Relaxed structures: W2S3Se

A uniaxial stress strained W2S3Se along [11-20]. Positive strain is tensile. The atoms and the rest of the lattice relaxed, so that the only stress is the imposed one.

W2S3Se (P3m1), +1% uniaxial strain along [11-20], relaxed in PBE+D3(BJ) (VASP):
{"group": "Cm", "cell": {"a": 5.504, "b": 3.216, "c": 12.276, "beta": 90.0}, "sites": [["S", "2a", 0.1677, 0.5, 0.6205], ["S", "2a", 0.1677, 0.5, 0.8746], ["S", "2a", 0.3323, 0, 0.3834], ["Se", "2a", 0.3323, 0, 0.1166], ["W", "2a", 0.1664, 0.5, 0.2574], ["W", "2a", 0.3336, 0, 0.7476]]}

W2S3Se (P3m1), +2% uniaxial strain along [11-20], relaxed in PBE+D3(BJ) (VASP):
{"group": "Cm", "cell": {"a": 5.492, "b": 3.248, "c": 12.259, "beta": 90.0}, "sites": [["S", "2a", 0.169, 0.5, 0.6206], ["S", "2a", 0.169, 0.5, 0.8744], ["S", "2a", 0.3309, 0, 0.3832], ["Se", "2a", 0.331, 0, 0.1168], ["W", "2a", 0.1659, 0.5, 0.2574], ["W", "2a", 0.3342, 0, 0.7476]]}

W2S3Se (P3m1), +3% uniaxial strain along [11-20], relaxed in PBE+D3(BJ) (VASP):
{"group": "Cm", "cell": {"a": 5.48, "b": 3.28, "c": 12.242, "beta": 90.0}, "sites": [["S", "2a", 0.1704, 0.5, 0.1258], ["S", "2a", 0.1704, 0.5, 0.3792], ["S", "2a", 0.3294, 0, 0.617], ["Se", "2a", 0.3297, 0, 0.883], ["W", "2a", 0.1654, 0.5, 0.7426], ["W", "2a", 0.3348, 0, 0.2524]]}

W2S3Se (P3m1), +3% uniaxial strain along [11-20], other dimensions held, relaxed in PBE+D3(BJ) (VASP):
{"group": "Cm", "cell": {"a": 5.515, "b": 3.28, "c": 12.293, "beta": 90.0}, "sites": [["S", "2a", 0.1696, 0.5, 0.3784], ["S", "2a", 0.1696, 0.5, 0.1265], ["S", "2a", 0.3302, 0, 0.6178], ["Se", "2a", 0.3304, 0, 0.8823], ["W", "2a", 0.1657, 0.5, 0.7427], ["W", "2a", 0.3345, 0, 0.2524]]}
